Relaxed structures: SnSiO4

In SnSiO4, a fraction x of the Si atoms was replaced by Ge. Every composition used one cell of 12 atoms with 2 of these sites, and the atoms and the lattice relaxed.

Sn2SiGeO8 (P1), relaxed in PBE (Quantum ESPRESSO) (doubtful):
12
Lattice="4.6065 -2.6427 -0.0677 4.6162 2.6591 -0.053 -0.1066 0.0253 9.2216" pbc="T T T"
O 4.554 -0.374 -0.018
O 2.082 -1.164 0.482
Si 3.085 0.139 0.498
O 3.137 0.698 2.034
Sn 3.032 -0.113 3.813
O 6.141 1.298 3.863
O 4.557 -1.146 4.531
Sn 6.076 -0.104 5.247
O 2.979 1.293 5.193
O 5.99 0.777 7.002
Ge 6.036 0.178 8.655
O 2.473 1.397 8.762

SnGeO4 (C2), relaxed in PBE (Quantum ESPRESSO):
{"group": "C2", "cell": {"a": 9.335, "b": 5.378, "c": 9.288, "beta": 91.46}, "sites": [["Ge", "4c", 0.1653, 0.5114, 0.9444], ["O", "2a", 0, 0.3853, 0], ["O", "2b", 0, 0.3007, 0.5], ["O", "4c", 0.1565, 0.6418, 0.7702], ["O", "4c", 0.1719, 0.7593, 0.4348], ["O", "4c", 0.215, 0.755, 0.0641], ["Sn", "4c", 0.1662, 0.4895, 0.5779]]}
